Relaxed structures: TiRuRhIn

One point defect at a time was put into TiRuRhIn: In-on-Ti antisite; Ti-on-In antisite. The perfect cell has 32 atoms. Its lattice was held, and the atoms relaxed.

TiRuRhIn (F-43m), relaxed in r2SCAN+rVV10:
{"group": "F-43m", "cell": {"a": 6.244}, "sites": [["In", "4b", 0, 0, 0.5], ["Rh", "4c", 0.25, 0.25, 0.25], ["Ru", "4d", 0.25, 0.25, 0.75], ["Ti", "4a", 0, 0, 0]]}

A neutral In-on-Ti antisite in TiRuRhIn (F-43m), 32-atom cell, relaxed in r2SCAN:
{"group": "F-43m", "cell": {"a": 12.528}, "sites": [["In", "4a", 0, 0, 0], ["In", "4c", 0.25, 0.25, 0.25], ["In", "4d", 0.25, 0.25, 0.75], ["In", "24f", 0, 0, 0.2511], ["Rh", "16e", 0.1249, 0.1249, 0.3751], ["Rh", "16e", 0.1265, 0.1265, 0.8735], ["Ru", "16e", 0.1247, 0.1247, 0.6247], ["Ru", "16e", 0.1265, 0.1265, 0.1265], ["Ti", "4b", 0, 0, 0.5], ["Ti", "24g", 0.0003, 0.25, 0.25]]}

A neutral In-on-Ti antisite in TiRuRhIn (F-43m), 32-atom cell, relaxed in PBEsol:
{"group": "F-43m", "cell": {"a": 12.461}, "sites": [["In", "4a", 0, 0, 0], ["In", "4c", 0.25, 0.25, 0.25], ["In", "4d", 0.25, 0.25, 0.75], ["In", "24f", 0, 0, 0.2512], ["Rh", "16e", 0.125, 0.125, 0.375], ["Rh", "16e", 0.1265, 0.1265, 0.8735], ["Ru", "16e", 0.1248, 0.1248, 0.6248], ["Ru", "16e", 0.1264, 0.1264, 0.1264], ["Ti", "4b", 0, 0, 0.5], ["Ti", "24g", 0.0004, 0.25, 0.25]]}

A neutral In-on-Ti antisite in TiRuRhIn (F-43m), 32-atom cell, relaxed in r2SCAN+rVV10:
{"group": "F-43m", "cell": {"a": 12.488}, "sites": [["In", "4a", 0, 0, 0], ["In", "4c", 0.25, 0.25, 0.25], ["In", "4d", 0.25, 0.25, 0.75], ["In", "24f", 0, 0, 0.2511], ["Rh", "16e", 0.1249, 0.1249, 0.3751], ["Rh", "16e", 0.1265, 0.1265, 0.8735], ["Ru", "16e", 0.1247, 0.1247, 0.6247], ["Ru", "16e", 0.1265, 0.1265, 0.1265], ["Ti", "4b", 0, 0, 0.5], ["Ti", "24g", 0.0004, 0.25, 0.25]]}

A neutral Ti-on-In antisite in TiRuRhIn (F-43m), 32-atom cell, relaxed in r2SCAN:
{"group": "F-43m", "cell": {"a": 12.528}, "sites": [["In", "4c", 0.25, 0.25, 0.25], ["In", "24f", 0, 0, 0.25], ["Rh", "16e", 0.1238, 0.1238, 0.3762], ["Rh", "16e", 0.1285, 0.1285, 0.8715], ["Ru", "16e", 0.1243, 0.1243, 0.1243], ["Ru", "16e", 0.1304, 0.1304, 0.6304], ["Ti", "4a", 0, 0, 0], ["Ti", "4b", 0, 0, 0.5], ["Ti", "4d", 0.25, 0.25, 0.75], ["Ti", "24g", 0.0009, 0.25, 0.25]]}

A neutral Ti-on-In antisite in TiRuRhIn (F-43m), 32-atom cell, relaxed in PBEsol:
{"group": "F-43m", "cell": {"a": 12.461}, "sites": [["In", "4c", 0.25, 0.25, 0.25], ["In", "24f", 0, 0, 0.25], ["Rh", "16e", 0.1239, 0.1239, 0.3761], ["Rh", "16e", 0.1285, 0.1285, 0.8715], ["Ru", "16e", 0.1243, 0.1243, 0.1243], ["Ru", "16e", 0.1306, 0.1306, 0.6306], ["Ti", "4a", 0, 0, 0], ["Ti", "4b", 0, 0, 0.5], ["Ti", "4d", 0.25, 0.25, 0.75], ["Ti", "24g", 0.001, 0.25, 0.25]]}

A neutral Ti-on-In antisite in TiRuRhIn (F-43m), 32-atom cell, relaxed in r2SCAN+rVV10:
{"group": "F-43m", "cell": {"a": 12.488}, "sites": [["In", "4c", 0.25, 0.25, 0.25], ["In", "24f", 0, 0, 0.25], ["Rh", "16e", 0.1239, 0.1239, 0.3761], ["Rh", "16e", 0.1284, 0.1284, 0.8716], ["Ru", "16e", 0.1243, 0.1243, 0.1243], ["Ru", "16e", 0.1303, 0.1303, 0.6303], ["Ti", "4a", 0, 0, 0], ["Ti", "4b", 0, 0, 0.5], ["Ti", "4d", 0.25, 0.25, 0.75], ["Ti", "24g", 0.0011, 0.25, 0.25]]}
